Hexagonal LuNi4B from first principles

The starting structure is Materials Project mp-1101842.

Method
VASP relaxed the atoms and the lattice in PBE, with PBE PAW potentials (B, Ni_pv, Lu_3), a 520 eV cutoff, Gaussian smearing of 0.1 eV and 6×6×4 k-points along the computed cell's own vectors. The spins are collinear and spin–orbit coupling is left out, so no moment has an orbital part. An atom's moment is the part within a sphere round it, so the atoms' moments needn't add up to the cell's.

Computing times, on virtual CPUs of a shared Intel Xeon server
Method | k-points | Work | Runs | Total CPU time
PBE (VASP) | 6×6×4 | 1 cell of 12 atoms, relaxed | 6 | 8.6 h
A total includes any relaxation, mostly from another method's geometry, and further runs for band edges, spin states, other properties or references, whose cells and meshes can differ.

The PBE formation energy is against the pure elements, each relaxed by the same method, and has no fitted corrections. In a test on known compounds, such values lay typically 0.05 eV per atom from measured enthalpies, and over 0.18 in one case of ten. It doesn't show whether the crystal is stable against other compounds.

Structure
The crystal is hexagonal, P6/mmm (No. 191), with a = 4.909 Å, c = 6.924 Å. These and the sites are of the conventional cell, and the computed one has 12 atoms.

Element | Site | Position | Spin moment in PBE (μB)
B | 2d | 1/3, 2/3, 1/2 | 0.00
Ni | 2c | 1/3, 2/3, 0 | 0.00
Ni | 6i | 0, 1/2, 0.2913 | 0.00
Lu | 1a | 0, 0, 0 | 0.00
Lu | 1b | 0, 0, 1/2 | 0.00

Results
Property | Method and value
Net spin moment of the 12-atom cell | PBE gives 0.00 μB
Formation energy | PBE gives −0.517 eV/atom
Volume | PBE gives 12.04 Å³ per atom

In PBE the state given has no atom with a moment of 0.1 μB or more, and no gap or one of under 0.1 eV. Its spins started with sizes of 1.5 μB on Ni. The crystal was first relaxed from a start with parallel spins, and two other patterns of signs were then tried at that geometry. Both ended with much the same moments as the first. An order that wasn't tried may lie lower. The relaxation kept the symmetry of the atoms and their starting spins. Any distortions of under 0.02 Å were then averaged out.